Crystal record: SnReSe4 (P-3m1)

SnReSe4 was modelled from SnMoS4 (P-3m1; itself made from SnS2 by substitution) by replacing S by Se, then replacing Mo by Re.

How was it computed?
VASP relaxed the cell in rev-vdW-DF2, with PBE PAW potentials (Se, Sn_d, Re), a 450 eV cutoff, Gaussian smearing of 0.1 eV.

Computing times, on virtual CPUs of a shared server
Method | k-points | One run
rev-vdW-DF2 (VASP) | 13×13×3 | 2.9 min on 8 CPUs
TPSS (VASP) | 13×13×3 | 30 min on 6 CPUs
One run is the wall time to compute the 6-atom cell from scratch, at fixed geometry with those k-points, plus any analysis of its bands, orbitals and charges, which differs between methods.

A machine-learned potential finds that this structure, once disturbed, distorts and gains at least 138 meV per atom. The density of states is a broadened average over interpolated bands, and can be 20% or more from the value at the Fermi level itself. The spins were started parallel, and another order may lie lower.

Where are the atoms?
The crystal is trigonal, P-3m1 (No. 164), with a = 3.699 Å, c = 11.758 Å. Its sites are Se 2d (1/3, 2/3, 0.1409), 2d (2/3, 1/3, 0.3794); Re 1b (0, 0, 1/2); Sn 1a (0, 0, 0).

What does the calculation predict?
Method | Formation energy (eV/atom) | Spin moment per atom (μB) | Volume per atom (Å³) | Density of states at E_F (states/eV per atom)
rev-vdW-DF2 | −0.097 | 0.15 | 23.22 | 0.47

It has no band gap in rev-vdW-DF2, and the states at the Fermi level are mainly Re d and Se p.